Relaxed structures: In2GaN3

Biaxial strain was applied to In2GaN3 in the (10-10) plane. Positive strain is tensile. Indices refer to the conventional cell of the ordered crystal (P-3m1). On the cubic axes of the simpler crystal in which Ga and In aren't told apart, (10-10) is of the type {211}. The atoms and the rest of the lattice relaxed, so that the only stress is the imposed one.

In2GaN3 (P-3m1), relaxed in LDA (VASP):
{"group": "P-3m1", "cell": {"a": 3.163, "c": 7.781}, "sites": [["Ga", "1a", 0, 0, 0], ["In", "2d", "1/3", "2/3", 0.6743], ["N", "1b", 0, 0, 0.5], ["N", "2d", "1/3", "2/3", 0.1477]]}

In2GaN3 (P-3m1), +0.75% biaxial strain in the (10-10) plane, relaxed in LDA (VASP):
{"group": "C2/m", "cell": {"a": 5.445, "b": 3.186, "c": 7.839, "beta": 90.29}, "sites": [["Ga", "2a", 0, 0, 0], ["In", "4i", 0.1653, 0.5, 0.3257], ["N", "2c", 0, 0, 0.5], ["N", "4i", 0.1717, 0.5, 0.8522]]}

In2GaN3 (P-3m1), +1.5% biaxial strain in the (10-10) plane, relaxed in LDA (VASP):
{"group": "C2/m", "cell": {"a": 5.417, "b": 3.21, "c": 7.897, "beta": 90.6}, "sites": [["Ga", "2a", 0, 0, 0], ["In", "4i", 0.164, 0.5, 0.3258], ["N", "2c", 0, 0, 0.5], ["N", "4i", 0.1773, 0.5, 0.8519]]}

In2GaN3 (P-3m1), +2.25% biaxial strain in the (10-10) plane, relaxed in LDA (VASP):
{"group": "C2/m", "cell": {"a": 5.394, "b": 3.234, "c": 7.956, "beta": 90.95}, "sites": [["Ga", "2a", 0, 0, 0], ["In", "4i", 0.1626, 0.5, 0.3259], ["N", "2c", 0, 0, 0.5], ["N", "4i", 0.1828, 0.5, 0.8514]]}

In2GaN3 (P-3m1), +2.25% biaxial strain in the (10-10) plane, other dimensions held, relaxed in LDA (VASP):
{"group": "C2/m", "cell": {"a": 5.478, "b": 3.234, "c": 7.956, "beta": 90.0}, "sites": [["Ga", "2a", 0, 0, 0], ["In", "4i", 0.1643, 0.5, 0.674], ["N", "2c", 0, 0, 0.5], ["N", "4i", 0.1812, 0.5, 0.1483]]}
